Trigonal NaCuTaNbO6 from first principles

NaCuTaNbO6 was derived from NaLiNb2O6 (R3; itself made from LiNbO3 by substitution) by replacing 50% of the Nb by Ta in an ordered pattern, then replacing Li by Cu.

How was it computed?
Our DFT code relaxed the cell in LDA, with our DFT code's soft PAW datasets, plane waves to 420 eV, Gaussian smearing of 0.02 eV. That geometry also served for the hybrid PBE0 (VASP) and local-orbital LDA+U (SIESTA; U = 5.5 eV on Cu 3d).

Computing times, on virtual CPUs of a shared Intel Xeon (Granite Rapids) server
Method | k-points | One run
LDA (our DFT code) | 6×6×6 | 65 s on 1 CPU
LDA+U (SIESTA) | 6×6×6 | not given
r2SCAN+rVV10 (our DFT code) | 6×6×6 | 45 s on 1 CPU
PBE0 (VASP) | 3×3×3 | not given
One run is the wall time to compute the 10-atom cell from scratch, at fixed geometry with those k-points, plus any analysis of its bands, orbitals and charges, which differs between methods.

The PBE0 k-mesh misses a band edge, which was reached by a step of 0.12 eV along the LDA bands.

Where are the atoms?
The crystal is trigonal (R3). Its primitive cell in POSCAR format:
NaCuTaNbO6
1.0
0 3.0284 -4.6
2.6227 -1.5142 -4.6
-2.6227 -1.5142 -4.6
Cu O Na Ta Nb
1 6 1 1 1
Direct
0.2431 0.2431 0.2431
0.1585 0.3265 0.7361
0.7361 0.1585 0.3265
0.3265 0.7361 0.1585
0.2329 0.8631 0.6217
0.8631 0.6217 0.2329
0.6217 0.2329 0.8631
0.7652 0.7652 0.7652
0.9982 0.9982 0.9982
0.4983 0.4983 0.4983

What does the calculation predict?
Property | Method and value
Band gap (eV) | LDA gives 0.87, PBE0 gives 2.77, LDA+U gives 1.34
Formation energy (eV/atom) | LDA gives −2.536
Volume per atom (Å³) | LDA gives 10.96
Bulk modulus (GPa) | LDA gives 199

In LDA the gap is nearly direct; the valence edge is mainly Cu d; the conduction edge is mainly Nb d and Ta d. The machine-learned potential SevenNet-l3i5 disagrees on the volume per atom, giving 11.80 Å³.

What is known of its stability?
At 0 K, LDA finds no imaginary vibration at the zone centre.